Relaxed structures: MgGeO3

Biaxial strain was applied to MgGeO3 in the (0001) plane. Positive strain is tensile. The atoms and the rest of the lattice relaxed, so that the only stress is the imposed one.

MgGeO3 (R3), relaxed in HSE06 (VASP):
{"group": "R3", "cell": {"a": 4.976, "c": 26.49}, "sites": [["Ge", "3a", 0, 0, 0.0757], ["Ge", "3a", 0, 0, 0.1768], ["Ge", "3a", 0, 0, 0.6739], ["Ge", "3a", 0, 0, 0.9259], ["Mg", "3a", 0, 0, 0.3214], ["Mg", "3a", 0, 0, 0.427], ["Mg", "3a", 0, 0, 0.5699], ["Mg", "3a", 0, 0, 0.8199], ["O", "9b", 0.0057, 0.6722, 0.375], ["O", "9b", 0.0112, 0.2874, 0.1254], ["O", "9b", 0.0173, 0.6336, 0.5435], ["O", "9b", 0.0187, 0.38, 0.2925]]}

MgGeO3 (R3), relaxed in PBEsol (VASP):
{"group": "R3", "cell": {"a": 5.004, "c": 26.575}, "sites": [["Ge", "3a", 0, 0, 0.0756], ["Ge", "3a", 0, 0, 0.177], ["Ge", "3a", 0, 0, 0.6742], ["Ge", "3a", 0, 0, 0.9262], ["Mg", "3a", 0, 0, 0.3214], ["Mg", "3a", 0, 0, 0.4272], ["Mg", "3a", 0, 0, 0.5699], ["Mg", "3a", 0, 0, 0.8199], ["O", "9b", 0.0028, 0.6608, 0.0417], ["O", "9b", 0.0109, 0.2883, 0.1254], ["O", "9b", 0.019, 0.6361, 0.5434], ["O", "9b", 0.0203, 0.379, 0.2923]]}

MgGeO3 (R3), relaxed in r2SCAN (VASP):
{"group": "R3", "cell": {"a": 4.983, "c": 26.543}, "sites": [["Ge", "3a", 0, 0, 0.0742], ["Ge", "3a", 0, 0, 0.3261], ["Ge", "3a", 0, 0, 0.8232], ["Ge", "3a", 0, 0, 0.9244], ["Mg", "3a", 0, 0, 0.1798], ["Mg", "3a", 0, 0, 0.4299], ["Mg", "3a", 0, 0, 0.573], ["Mg", "3a", 0, 0, 0.6783], ["O", "9b", 0.0076, 0.6723, 0.2916], ["O", "9b", 0.0452, 0.3528, 0.0409], ["O", "9b", 0.049, 0.6974, 0.7899], ["O", "9b", 0.0555, 0.3782, 0.5413]]}

MgGeO3 (R3), -1.2% biaxial strain in the (0001) plane, relaxed in HSE06 (VASP):
{"group": "R3", "cell": {"a": 4.916, "c": 26.682}, "sites": [["Ge", "3a", 0, 0, 0.0759], ["Ge", "3a", 0, 0, 0.1765], ["Ge", "3a", 0, 0, 0.6737], ["Ge", "3a", 0, 0, 0.9256], ["Mg", "3a", 0, 0, 0.322], ["Mg", "3a", 0, 0, 0.4265], ["Mg", "3a", 0, 0, 0.5704], ["Mg", "3a", 0, 0, 0.8206], ["O", "9b", 0.0007, 0.6616, 0.0416], ["O", "9b", 0.0106, 0.2888, 0.1254], ["O", "9b", 0.0171, 0.6347, 0.5435], ["O", "9b", 0.0184, 0.3787, 0.2925]]}

MgGeO3 (R3), -1.2% biaxial strain in the (0001) plane, relaxed in PBEsol (VASP):
{"group": "R3", "cell": {"a": 4.944, "c": 26.776}, "sites": [["Ge", "3a", 0, 0, 0.0759], ["Ge", "3a", 0, 0, 0.1766], ["Ge", "3a", 0, 0, 0.6739], ["Ge", "3a", 0, 0, 0.9258], ["Mg", "3a", 0, 0, 0.322], ["Mg", "3a", 0, 0, 0.4267], ["Mg", "3a", 0, 0, 0.5704], ["Mg", "3a", 0, 0, 0.8206], ["O", "9b", 0.0035, 0.6615, 0.0417], ["O", "9b", 0.0103, 0.2897, 0.1254], ["O", "9b", 0.0188, 0.6371, 0.5433], ["O", "9b", 0.02, 0.3777, 0.2923]]}

MgGeO3 (R3), -1.2% biaxial strain in the (0001) plane, relaxed in r2SCAN (VASP):
{"group": "R3", "cell": {"a": 4.923, "c": 26.737}, "sites": [["Ge", "3a", 0, 0, 0.0745], ["Ge", "3a", 0, 0, 0.3264], ["Ge", "3a", 0, 0, 0.8236], ["Ge", "3a", 0, 0, 0.9241], ["Mg", "3a", 0, 0, 0.1792], ["Mg", "3a", 0, 0, 0.4293], ["Mg", "3a", 0, 0, 0.5735], ["Mg", "3a", 0, 0, 0.6776], ["O", "9b", 0.0078, 0.6717, 0.2917], ["O", "9b", 0.0439, 0.3524, 0.0409], ["O", "9b", 0.0477, 0.6963, 0.79], ["O", "9b", 0.0534, 0.3768, 0.5413]]}

MgGeO3 (R3), -2.4% biaxial strain in the (0001) plane, relaxed in HSE06 (VASP):
{"group": "R3", "cell": {"a": 4.856, "c": 26.878}, "sites": [["Ge", "3a", 0, 0, 0.0762], ["Ge", "3a", 0, 0, 0.1761], ["Ge", "3a", 0, 0, 0.6734], ["Ge", "3a", 0, 0, 0.9252], ["Mg", "3a", 0, 0, 0.3227], ["Mg", "3a", 0, 0, 0.426], ["Mg", "3a", 0, 0, 0.571], ["Mg", "3a", 0, 0, 0.8212], ["O", "9b", 0.0014, 0.6621, 0.0416], ["O", "9b", 0.01, 0.2904, 0.1253], ["O", "9b", 0.0169, 0.6359, 0.5434], ["O", "9b", 0.018, 0.3773, 0.2925]]}

MgGeO3 (R3), -2.4% biaxial strain in the (0001) plane, relaxed in PBEsol (VASP):
{"group": "R3", "cell": {"a": 4.884, "c": 26.983}, "sites": [["Ge", "3a", 0, 0, 0.0762], ["Ge", "3a", 0, 0, 0.1762], ["Ge", "3a", 0, 0, 0.6737], ["Ge", "3a", 0, 0, 0.9255], ["Mg", "3a", 0, 0, 0.3226], ["Mg", "3a", 0, 0, 0.4262], ["Mg", "3a", 0, 0, 0.571], ["Mg", "3a", 0, 0, 0.8212], ["O", "9b", 0.0041, 0.6621, 0.0416], ["O", "9b", 0.0097, 0.2913, 0.1253], ["O", "9b", 0.0185, 0.6382, 0.5432], ["O", "9b", 0.0195, 0.3763, 0.2923]]}

MgGeO3 (R3), -2.4% biaxial strain in the (0001) plane, relaxed in r2SCAN (VASP):
{"group": "R3", "cell": {"a": 4.863, "c": 26.936}, "sites": [["Ge", "3a", 0, 0, 0.0748], ["Ge", "3a", 0, 0, 0.3266], ["Ge", "3a", 0, 0, 0.824], ["Ge", "3a", 0, 0, 0.9238], ["Mg", "3a", 0, 0, 0.1786], ["Mg", "3a", 0, 0, 0.4288], ["Mg", "3a", 0, 0, 0.574], ["Mg", "3a", 0, 0, 0.677], ["O", "9b", 0.0078, 0.6711, 0.2917], ["O", "9b", 0.0424, 0.3519, 0.041], ["O", "9b", 0.0463, 0.6952, 0.7901], ["O", "9b", 0.0513, 0.3752, 0.5413]]}

MgGeO3 (R3), -3.6% biaxial strain in the (0001) plane, relaxed in HSE06 (VASP):
{"group": "R3", "cell": {"a": 4.796, "c": 27.084}, "sites": [["Ge", "3a", 0, 0, 0.0751], ["Ge", "3a", 0, 0, 0.3268], ["Ge", "3a", 0, 0, 0.8244], ["Ge", "3a", 0, 0, 0.9235], ["Mg", "3a", 0, 0, 0.1782], ["Mg", "3a", 0, 0, 0.4284], ["Mg", "3a", 0, 0, 0.5745], ["Mg", "3a", 0, 0, 0.6767], ["O", "9b", 0.006, 0.6707, 0.2918], ["O", "9b", 0.0424, 0.3508, 0.0409], ["O", "9b", 0.0462, 0.6962, 0.7901], ["O", "9b", 0.0508, 0.3747, 0.5414]]}

MgGeO3 (R3), -3.6% biaxial strain in the (0001) plane, relaxed in PBEsol (VASP):
{"group": "R3", "cell": {"a": 4.824, "c": 27.199}, "sites": [["Ge", "3a", 0, 0, 0.0749], ["Ge", "3a", 0, 0, 0.3266], ["Ge", "3a", 0, 0, 0.8242], ["Ge", "3a", 0, 0, 0.9235], ["Mg", "3a", 0, 0, 0.1781], ["Mg", "3a", 0, 0, 0.4284], ["Mg", "3a", 0, 0, 0.5744], ["Mg", "3a", 0, 0, 0.6767], ["O", "9b", 0.0086, 0.6707, 0.2917], ["O", "9b", 0.0414, 0.3523, 0.0411], ["O", "9b", 0.0454, 0.694, 0.7902], ["O", "9b", 0.0496, 0.3738, 0.5414]]}

MgGeO3 (R3), -3.6% biaxial strain in the (0001) plane, relaxed in r2SCAN (VASP):
{"group": "R3", "cell": {"a": 4.803, "c": 27.143}, "sites": [["Ge", "3a", 0, 0, 0.0765], ["Ge", "3a", 0, 0, 0.1756], ["Ge", "3a", 0, 0, 0.6731], ["Ge", "3a", 0, 0, 0.9248], ["Mg", "3a", 0, 0, 0.3236], ["Mg", "3a", 0, 0, 0.4255], ["Mg", "3a", 0, 0, 0.5719], ["Mg", "3a", 0, 0, 0.822], ["O", "9b", 0.0038, 0.6627, 0.0415], ["O", "9b", 0.0089, 0.2932, 0.1253], ["O", "9b", 0.0174, 0.6394, 0.5431], ["O", "9b", 0.0181, 0.3741, 0.2923]]}

MgGeO3 (R3), -3.6% biaxial strain in the (0001) plane, other dimensions held, relaxed in HSE06 (VASP):
{"group": "R3", "cell": {"a": 4.796, "c": 26.489}, "sites": [["Ge", "3a", 0, 0, 0.0748], ["Ge", "3a", 0, 0, 0.3267], ["Ge", "3a", 0, 0, 0.8239], ["Ge", "3a", 0, 0, 0.924], ["Mg", "3a", 0, 0, 0.1788], ["Mg", "3a", 0, 0, 0.4291], ["Mg", "3a", 0, 0, 0.5742], ["Mg", "3a", 0, 0, 0.6771], ["O", "9b", 0.0072, 0.6711, 0.2917], ["O", "9b", 0.0425, 0.3514, 0.0408], ["O", "9b", 0.0468, 0.6962, 0.7899], ["O", "9b", 0.0513, 0.3745, 0.5413]]}

MgGeO3 (R3), -3.6% biaxial strain in the (0001) plane, other dimensions held, relaxed in PBEsol (VASP):
{"group": "R3", "cell": {"a": 4.824, "c": 26.576}, "sites": [["Ge", "3a", 0, 0, 0.0746], ["Ge", "3a", 0, 0, 0.3265], ["Ge", "3a", 0, 0, 0.8238], ["Ge", "3a", 0, 0, 0.924], ["Mg", "3a", 0, 0, 0.1788], ["Mg", "3a", 0, 0, 0.4291], ["Mg", "3a", 0, 0, 0.574], ["Mg", "3a", 0, 0, 0.6772], ["O", "9b", 0.0098, 0.6711, 0.2917], ["O", "9b", 0.0417, 0.3528, 0.041], ["O", "9b", 0.0462, 0.6941, 0.7901], ["O", "9b", 0.0503, 0.3737, 0.5413]]}

MgGeO3 (R3), -3.6% biaxial strain in the (0001) plane, other dimensions held, relaxed in r2SCAN (VASP):
{"group": "R3", "cell": {"a": 4.803, "c": 26.543}, "sites": [["Ge", "3a", 0, 0, 0.076], ["Ge", "3a", 0, 0, 0.176], ["Ge", "3a", 0, 0, 0.6733], ["Ge", "3a", 0, 0, 0.9251], ["Mg", "3a", 0, 0, 0.3232], ["Mg", "3a", 0, 0, 0.4258], ["Mg", "3a", 0, 0, 0.5712], ["Mg", "3a", 0, 0, 0.8214], ["O", "9b", 0.0044, 0.6756, 0.3749], ["O", "9b", 0.0095, 0.2932, 0.1254], ["O", "9b", 0.018, 0.6394, 0.5433], ["O", "9b", 0.0185, 0.3743, 0.2924]]}
